Relaxed structures: FeS2

Films of FeS2 with (100) faces were cut to different thicknesses. Each has the bulk's composition, and bare surfaces. The in-plane lattice was held at the bulk's, and all atoms relaxed.

The (100) surface of FeS2 (Pnnm), 4.4 Å film, relaxed in r2SCAN (VASP):
6
Lattice="5.4009 0 0 0 3.3798 0 0 0 16.9997" pbc="T T F"
S 0.682 1.69 6.563
Fe 2.631 1.69 7.554
S 4.788 1.69 8.215
S 2.088 0 8.785
Fe 5.331 0 9.446
S 3.382 0 10.437

The (100) surface of FeS2 (Pnnm), 4.4 Å film, relaxed in PBEsol (GPAW):
6
Lattice="5.3514 0 0 0 3.3552 0 0 0 16.9997" pbc="T T F"
S 0.707 1.678 6.564
Fe 2.605 1.678 7.548
S 4.715 1.678 8.244
S 2.04 0 8.755
Fe 5.28 0 9.452
S 3.383 0 10.436

The (100) surface of FeS2 (Pnnm), 6.6 Å film, relaxed in r2SCAN (VASP):
9
Lattice="5.4009 0 0 0 3.3798 0 0 0 19.19" pbc="T T F"
S 0.602 1.69 6.525
Fe 2.575 1.69 7.529
S 4.733 1.69 8.185
S 2.011 0 8.682
Fe 0 0 9.595
S 3.389 0 10.508
S 0.668 1.69 11.005
Fe 2.826 1.69 11.661
S 4.798 1.69 12.665

The (100) surface of FeS2 (Pnnm), 6.6 Å film, relaxed in PBEsol (GPAW):
9
Lattice="5.3514 0 0 0 3.3552 0 0 0 19.19" pbc="T T F"
S 0.661 1.678 6.53
Fe 2.575 1.678 7.534
S 4.684 1.678 8.225
S 1.984 0 8.671
Fe 0 0 9.595
S 3.368 0 10.519
S 0.667 1.678 10.965
Fe 2.776 1.678 11.656
S 4.69 1.678 12.66

The (100) surface of FeS2 (Pnnm), 8.8 Å film, relaxed in r2SCAN (VASP):
12
Lattice="5.4009 0 0 0 3.3798 0 0 0 21.3802" pbc="T T F"
S 0.649 1.69 6.518
Fe 2.606 1.69 7.513
S 4.758 1.69 8.174
S 2.061 0 8.672
Fe 0.026 0 9.606
S 3.402 0 10.485
S 0.702 1.69 10.895
Fe 2.726 1.69 11.774
S 4.762 1.69 12.709
S 2.058 0 13.206
Fe 5.306 0 13.867
S 3.349 0 14.862

The (100) surface of FeS2 (Pnnm), 8.8 Å film, relaxed in PBEsol (GPAW):
12
Lattice="5.3514 0 0 0 3.3552 0 0 0 21.3802" pbc="T T F"
S 0.67 1.678 6.539
Fe 2.589 1.678 7.528
S 4.694 1.678 8.216
S 2.021 0 8.661
Fe 0.019 0 9.624
S 3.385 0 10.514
S 0.709 1.678 10.866
Fe 2.695 1.678 11.756
S 4.697 1.678 12.719
S 2.019 0 13.165
Fe 5.265 0 13.852
S 3.345 0 14.841

The (100) surface of FeS2 (Pnnm), 11.0 Å film, relaxed in r2SCAN (VASP):
15
Lattice="5.4009 0 0 0 3.3798 0 0 0 23.5705" pbc="T T F"
S 0.631 1.69 6.505
Fe 2.585 1.69 7.505
S 4.737 1.69 8.156
S 2.038 0 8.663
Fe 0.008 0 9.588
S 3.38 0 10.463
S 0.659 1.69 10.886
Fe 2.7 1.69 11.785
S 4.742 1.69 12.685
S 2.021 0 13.107
Fe 5.393 0 13.983
S 3.362 0 14.908
S 0.664 1.69 15.414
Fe 2.816 1.69 16.065
S 4.77 1.69 17.066

The (100) surface of FeS2 (Pnnm), 11.0 Å film, relaxed in PBEsol (GPAW):
15
Lattice="5.3514 0 0 0 3.3552 0 0 0 23.5705" pbc="T T F"
S 0.665 1.678 6.537
Fe 2.579 1.678 7.535
S 4.684 1.678 8.208
S 2.01 0 8.663
Fe 0.014 0 9.616
S 3.374 0 10.503
S 0.674 1.678 10.864
Fe 2.676 1.678 11.785
S 4.677 1.678 12.707
S 1.978 0 13.068
Fe 5.338 0 13.955
S 3.341 0 14.907
S 0.668 1.678 15.363
Fe 2.773 1.678 16.036
S 4.687 1.678 17.033
